Computed properties of HfPtZnCu (I-4m2)

HfPtZnCu was derived from HfPtPdCu (I-4m2) by replacing Pd by Zn.

Method
PBEsol: plane-wave DFT (our DFT code), gave the structure
PET-MAD-S 1.6: machine-learned potential, relaxed for itself

Computing times, on virtual CPUs of a shared AMD EPYC server
Method | k-points | One run
PBEsol (our DFT code) | 13×13×13 | 72 s on 1 CPU
r2SCAN (our DFT code) | 13×13×13 | 1.7 min on 1 CPU
MVS (VASP) | 13×13×13 | not given
HSE06 (our DFT code) | 11×11×11 | 44 s on 8 CPUs
PET-MAD-S 1.6 | n/a | under 1 s on 1 CPU
One run is the wall time to compute the 4-atom cell from scratch, at fixed geometry with those k-points, plus any analysis of its bands, orbitals and charges, which differs between methods.

The plasma energy is the unscreened one, from the bands' slopes on the Fermi surface, which was sampled on a fine grid of its own, and not on the k-mesh. It is not the plasmon's energy, which is shifted by transitions between bands. Among metals that have been measured, Drude fits to optical data mostly come within 10% of such values for simple and noble metals. They are up to about 40% lower for transition metals and their compounds, and lower still for strongly correlated ones. The mean over directions is a root mean square, and can be far from the value in any one direction: here the values in the basal plane and along c differ by a factor of up to 1.9. Spin-orbit coupling can matter with Hf and Pt: in tests on metals with 5d elements, it lowered the plasma energy by 5% typically and 17% at most. The product ρλ of resistivity and mean free path follows from the Fermi surface alone, which was sampled on a fine grid of its own, and not on the k-mesh. It assumes one mean free path λ for all electrons, and gives neither ρ nor λ by itself. The smaller it is, the less resistivity a thin film's or wire's surfaces add. As a guide to real films it is rough: among metals that have been measured, fits to resistivity against thickness match it for some, and are larger for most, at times tenfold. The mean over directions is a harmonic one, and can be far from the value in any one direction: here the values in the basal plane and along c differ by a factor of up to 3.4. Spin-orbit coupling can matter with Hf and Pt: in tests on W and Pt, it raised ρλ by 10 to 25%.

Structure
The crystal is tetragonal (I-4m2). Its primitive cell in extended XYZ format, in Å:
4
Lattice="-1.9881 1.9881 3.8311 1.9881 -1.9881 3.8311 1.9881 1.9881 -3.8311" pbc="T T T"
Cu 0 0 3.831
Zn 1.988 0 1.916
Hf 0 0 0
Pt 0 1.988 1.916

Properties
Property | Method and value
Formation energy (eV/atom) | PBEsol gives −0.490, PET-MAD-S 1.6 gives −0.551
Volume per atom (Å³) | PBEsol gives 15.14, PET-MAD-S 1.6 gives 15.27
Drude plasma energy (mean over directions), in eV | PBEsol gives 4.25
Resistivity times mean free path, ρλ (mean over directions), in 10⁻¹⁶ Ω m² | PBEsol gives 13.8

It has no band gap in PBEsol. It has none in HSE06 either.

Stability
At 0 K, PBEsol finds an imaginary vibration in a supercell of 500 atoms, which may only come from too few k-points.